Computed properties of W2V2S7Se (Pm)

W2V2S7Se was modelled from W2Mo2S7Se (Pm; itself made from WS2 by substitution) by replacing Mo by V.

Method
The DFT code relaxed the cell in PBE+D3(BJ), with the DFT code's soft PAW datasets, plane waves to 420 eV, Gaussian smearing of 0.1 eV.

Computing times, on virtual CPUs of a shared Intel Xeon (Granite Rapids) server
Method | k-points | One run
PBE+D3(BJ) | 6×10×3 | 2.1 min on 2 CPUs
r2SCAN+rVV10 | 6×10×3 | 9.7 min on 2 CPUs
HSEsol | 3×6×2 | 6 min on 2 CPUs
One run is the wall time to compute the 12-atom cell from scratch, at fixed geometry with those k-points, plus any analysis of its bands, orbitals and charges, which differs between methods.

The density of states is a broadened average over interpolated bands, and can be 20% or more from the value at the Fermi level itself. The formation energy's elemental references include the S8 molecule.

Structure
Monoclinic, Pm (No. 6), with a = 5.488 Å, b = 3.165 Å, c = 11.932 Å, β = 90.3°
S 1b (0.177, 1/2, 0.1218), 1a (0.337, 0, 0.8795), 1b (0.180, 1/2, 0.3737), 1b (0.820, 1/2, 0.6273), 1a (0.664, 0, 0.1205), 1b (0.822, 1/2, 0.8821), 1a (0.667, 0, 0.3756)
Se 1a (0.334, 0, 0.6136)
V 1a (0.335, 0, 0.2480), 1a (0.671, 0, 0.7548)
W 1b (0.153, 1/2, 0.7550), 1b (0.841, 1/2, 0.2480)

Properties
Method | Formation energy (eV/atom) | Volume per atom (Å³) | Density of states within 0.4 eV of E_F (states/eV per atom)
PBE+D3(BJ) | −0.923 | 17.27 | 0.45

It has no band gap in PBE+D3(BJ), and the states at the Fermi level are mainly V d and W d.